Relaxed structures: LiScC

In LiScC, every Sc atom was replaced by Y or Lu. Each began in the structure of LiScC, and the atoms and the lattice relaxed within its symmetry.

LiScC (F-43m), relaxed in PBEsol (GPAW):
{"group": "F-43m", "cell": {"a": 5.281}, "sites": [["C", "4c", 0.25, 0.25, 0.25], ["Li", "4a", 0, 0, 0], ["Sc", "4b", 0, 0, 0.5]]}

LiYC (F-43m), relaxed in PBEsol (GPAW):
{"group": "F-43m", "cell": {"a": 5.631}, "sites": [["C", "4c", 0.25, 0.25, 0.25], ["Li", "4a", 0, 0, 0], ["Y", "4b", 0, 0, 0.5]]}

LiLuC (F-43m), relaxed in PBEsol (GPAW):
{"group": "F-43m", "cell": {"a": 5.484}, "sites": [["C", "4c", 0.25, 0.25, 0.25], ["Li", "4a", 0, 0, 0], ["Lu", "4b", 0, 0, 0.5]]}

LiLuC (F-43m), held on the lattice of LiScC, relaxed in r2SCAN (VASP):
{"group": "F-43m", "cell": {"a": 5.318}, "sites": [["C", "4c", 0.25, 0.25, 0.25], ["Li", "4a", 0, 0, 0], ["Lu", "4b", 0, 0, 0.5]]}

LiLuC (F-43m), held on the lattice of LiScC, relaxed in PBEsol (GPAW):
{"group": "F-43m", "cell": {"a": 5.281}, "sites": [["C", "4c", 0.25, 0.25, 0.25], ["Li", "4a", 0, 0, 0], ["Lu", "4b", 0, 0, 0.5]]}
